Relaxed structures: VNi2Zn

In VNi2Zn, a fraction x of the V atoms was replaced by Ta. Every composition used one cell of 12 atoms with 3 of these sites, and the atoms and the lattice relaxed.

VNi2Zn (Cmmm), relaxed in r2SCAN (our DFT code):
{"group": "Cmmm", "cell": {"a": 3.625, "b": 3.645, "c": 7.013}, "sites": [["Ni", "4l", 0, 0.5, 0.2514], ["V", "2a", 0, 0, 0], ["Zn", "2d", 0, 0, 0.5]]}

VNi2Zn (Cmmm), relaxed in PBEsol (our DFT code):
{"group": "Cmmm", "cell": {"a": 3.609, "b": 3.629, "c": 6.999}, "sites": [["Ni", "4l", 0, 0.5, 0.2503], ["V", "2a", 0, 0, 0], ["Zn", "2d", 0, 0, 0.5]]}

VNi2Zn (Cmmm), relaxed in MS-PBEl (VASP):
{"group": "Cmmm", "cell": {"a": 3.634, "b": 3.642, "c": 7.025}, "sites": [["Ni", "4l", 0, 0.5, 0.2513], ["V", "2a", 0, 0, 0], ["Zn", "2d", 0, 0, 0.5]]}

VNi2Zn (Cmmm), relaxed in HSE06 (our DFT code):
{"group": "Cmmm", "cell": {"a": 3.618, "b": 3.637, "c": 7.06}, "sites": [["Ni", "4l", 0, 0.5, 0.25], ["V", "2a", 0, 0, 0], ["Zn", "2d", 0, 0, 0.5]]}

TaV2Ni6Zn3 (Cmmm), relaxed in PBEsol (our DFT code):
{"group": "Cmmm", "cell": {"a": 3.675, "b": 11.084, "c": 6.993}, "sites": [["Ni", "4l", 0, 0.5, 0.2567], ["Ni", "8n", 0, 0.1685, 0.2571], ["Ta", "2a", 0, 0, 0], ["V", "4i", 0, 0.3238, 0], ["Zn", "2d", 0, 0, 0.5], ["Zn", "4j", 0, 0.3343, 0.5]]}

TaV2Ni6Zn3 (Cmmm), relaxed in MS-PBEl (VASP):
{"group": "Cmmm", "cell": {"a": 3.693, "b": 11.148, "c": 7.015}, "sites": [["Ni", "4l", 0, 0.5, 0.2564], ["Ni", "8n", 0, 0.1678, 0.2571], ["Ta", "2a", 0, 0, 0], ["V", "4i", 0, 0.3244, 0], ["Zn", "2d", 0, 0, 0.5], ["Zn", "4j", 0, 0.3338, 0.5]]}

TaV2Ni6Zn3 (Cmmm), relaxed in HSE06 (our DFT code):
{"group": "Cmmm", "cell": {"a": 3.693, "b": 11.104, "c": 7.063}, "sites": [["Ni", "4l", 0, 0.5, 0.2545], ["Ni", "8n", 0, 0.168, 0.2568], ["Ta", "2a", 0, 0, 0], ["V", "4i", 0, 0.3226, 0], ["Zn", "2d", 0, 0, 0.5], ["Zn", "4j", 0, 0.3344, 0.5]]}

Ta2VNi6Zn3 (Cmmm), relaxed in PBEsol (our DFT code):
{"group": "Cmmm", "cell": {"a": 3.759, "b": 11.31, "c": 6.929}, "sites": [["Ni", "4l", 0, 0.5, 0.2655], ["Ni", "8n", 0, 0.165, 0.2622], ["Ta", "4i", 0, 0.3411, 0], ["V", "2a", 0, 0, 0], ["Zn", "2d", 0, 0, 0.5], ["Zn", "4j", 0, 0.332, 0.5]]}

TaNi2Zn (P4/mmm), relaxed in r2SCAN (our DFT code):
{"group": "P4/mmm", "cell": {"a": 2.742, "c": 6.812}, "sites": [["Ni", "2h", 0.5, 0.5, 0.2709], ["Ta", "1a", 0, 0, 0], ["Zn", "1b", 0, 0, 0.5]]}

TaNi2Zn (P4/mmm), relaxed in PBEsol (our DFT code):
{"group": "P4/mmm", "cell": {"a": 2.733, "c": 6.789}, "sites": [["Ni", "2h", 0.5, 0.5, 0.2698], ["Ta", "1a", 0, 0, 0], ["Zn", "1b", 0, 0, 0.5]]}
